Relaxed structures: CdBiO2Cl

In CdBiO2Cl, a fraction x of the Cl atoms was replaced by Br. Every composition used one cell of 10 atoms with 2 of these sites, and the atoms and the lattice relaxed.

CdBiO2Br (P21/m), relaxed in PBE+D3(BJ):
{"group": "P2_1/m", "cell": {"a": 6.395, "b": 4.204, "c": 7.65, "beta": 100.51}, "sites": [["Bi", "2e", 0.1829, 0.25, 0.4033], ["Br", "2e", 0.469, 0.75, 0.198], ["Cd", "2e", 0.1509, 0.25, 0.9026], ["O", "2e", 0.0119, 0.75, 0.8563], ["O", "2e", 0.0432, 0.75, 0.4062]]}
